Relaxed structures: WMoSi4

One point defect at a time was put into WMoSi4: W-on-Mo antisite; W vacancy; N interstitial. The perfect cell has 36 atoms. Its lattice was held, and the atoms relaxed.

A neutral W-on-Mo antisite in WMoSi4 (Cmme), 36-atom cell, relaxed in PBEsol (VASP):
{"group": "Cmm2", "cell": {"a": 7.82, "b": 13.568, "c": 9.05}, "sites": [["Mo", "2b", 0, 0.5, 0.3754], ["Mo", "4e", 0, 0.1668, 0.3752], ["Mo", "4e", 0, 0.3332, 0.6246], ["Si", "4d", 0.1649, 0.5, 0.6244], ["Si", "4d", 0.1652, 0, 0.3752], ["Si", "4d", 0.1653, 0.5, 0.1256], ["Si", "4d", 0.1656, 0, 0.8749], ["Si", "8f", 0.165, 0.3333, 0.3755], ["Si", "8f", 0.1651, 0.1668, 0.6244], ["Si", "8f", 0.1653, 0.1667, 0.1256], ["Si", "8f", 0.1653, 0.3333, 0.8745], ["W", "2a", 0, 0, 0.1254], ["W", "2a", 0, 0, 0.6246], ["W", "2b", 0, 0.5, 0.8747], ["W", "4e", 0, 0.1668, 0.8748], ["W", "4e", 0, 0.3334, 0.1254]]}

A neutral W vacancy in WMoSi4 (Cmme), 36-atom cell, relaxed in PBEsol (VASP):
{"group": "Cmm2", "cell": {"a": 7.82, "b": 13.568, "c": 9.05}, "sites": [["Mo", "2a", 0, 0, 0.6242], ["Mo", "2b", 0, 0.5, 0.3759], ["Mo", "4e", 0, 0.1668, 0.3746], ["Mo", "4e", 0, 0.3317, 0.6247], ["Si", "4d", 0.1601, 0, 0.3678], ["Si", "4d", 0.1604, 0, 0.8816], ["Si", "4d", 0.1631, 0.5, 0.1258], ["Si", "4d", 0.1665, 0.5, 0.6244], ["Si", "8f", 0.1617, 0.1645, 0.1257], ["Si", "8f", 0.1658, 0.1654, 0.6244], ["Si", "8f", 0.1663, 0.3333, 0.3751], ["Si", "8f", 0.1665, 0.3333, 0.8748], ["W", "2b", 0, 0.5, 0.8745], ["W", "4e", 0, 0.1664, 0.8757], ["W", "4e", 0, 0.3348, 0.1253]]}

A neutral N interstitial in WMoSi4 (Cmme), 36-atom cell, relaxed in PBEsol (VASP):
37
Lattice="0 -7.8203 0 -6.7839 3.9102 0 0 0 -9.0501" pbc="T T T"
Si -0.038 -7.138 -7.898
Si -4.577 -4.554 -7.886
Si -0.055 -4.564 -7.871
Si -2.3 -3.23 -7.857
W -4.577 -1.943 -7.876
W -0.051 -1.937 -7.907
Si -4.578 0.686 -7.87
W -2.306 -5.85 -7.85
Si -2.308 -0.611 -7.848
Mo -0.014 -5.853 -5.656
Si -0.015 -0.616 -5.655
Si -2.266 -4.565 -5.631
Si -4.528 -3.222 -5.634
Si -0.019 -3.224 -5.643
Mo -2.272 -1.937 -5.604
Si -4.53 -0.646 -5.62
Si -2.285 0.685 -5.603
Mo -4.527 1.967 -5.635
Mo -6.677 2.073 -3.505
Si -0.003 -7.137 -3.386
Mo -2.276 -5.814 -3.356
Si -4.53 -4.536 -3.357
Si -2.334 -3.301 -3.446
Mo -4.487 -1.94 -3.366
Si -6.727 -0.709 -3.445
Si -4.53 0.686 -3.37
Si -2.255 -0.602 -3.346
N -1.161 -2.783 -2.237
W -0.049 -5.817 -1.114
Si -4.578 -3.228 -1.108
Si -4.579 -0.622 -1.117
Si -0.068 -0.6 -1.127
Si -2.324 0.683 -1.087
W -4.617 1.974 -1.105
Si -2.375 -4.61 -1.024
W -2.43 -1.838 -0.962
Si -6.771 0.603 -1.033
